KRbIBr (Pmmm)

This crystal was modelled from CsRbClBr (Pmmm; itself made from CsCl by substitution) by replacing Cs by K, then replacing Cl by I.

VASP relaxed the cell in PBEsol, with PBE PAW potentials (K_sv, Br, Rb_sv, I), a 520 eV cutoff, Gaussian smearing of 0.02 eV. That geometry also served for G0W0@PBE (VASP). A copy was also relaxed with the machine-learned potential PET-MAD-S 1.6.

Computing times, on virtual CPUs of a shared server
Method | k-points | One run
PBEsol (VASP) | 8×5×6 | not given
MS2 (GPAW) | 8×5×6 | 1.8 min on 6 CPUs
PBE0 (Quantum ESPRESSO) | 4×3×3 | not given
G0W0@PBE (VASP) | 4×3×3 | not given
PET-MAD-S 1.6 | n/a | under 1 s on 1 CPU
One run is the wall time to compute the 4-atom cell from scratch, at fixed geometry with those k-points, plus any analysis of its bands, orbitals and charges, which differs between methods.

A machine-learned potential finds that this structure, once disturbed, distorts and gains at least 47 meV per atom. The G0W0@PBE gap is rough, as its k-mesh is coarse. Spin-orbit coupling is left out of the properties listed below, though the crystal holds I. The formation energy's elemental references include the Br2 molecule and the I2 molecule.

Band gap (eV): PBEsol gives 3.46, G0W0@PBE gives 5.72
Formation energy (eV/atom): PBEsol gives −1.689, PET-MAD-S 1.6 gives −1.916
Volume per atom (Å³): PBEsol gives 36.30, PET-MAD-S 1.6 gives 37.98
Bulk modulus (GPa): PBEsol gives 15, PET-MAD-S 1.6 gives 15
Harmonic-mean electron mass (m_e): PBEsol gives 0.306
Harmonic-mean hole mass (m_e): PBEsol gives 0.74

In PBEsol the gap is direct; the valence edge is mainly I p.

At 0 K, PBEsol finds no imaginary vibration at the zone centre, though PET-MAD-S 1.6 finds it unstable, with imaginary vibration in a supercell of 64 atoms (down to 31i cm⁻¹).

{"space_group": "Pmmm (No. 47)", "abc_angstrom": [4.183, 5.767, 6.019], "angles": [90, 90, 90], "sites": [["I", "1f", 0.5, 0.5, 0], ["Br", "1d", 0.5, 0, 0.5], ["Rb", "1g", 0, 0.5, 0.5], ["K", "1a", 0, 0, 0]]}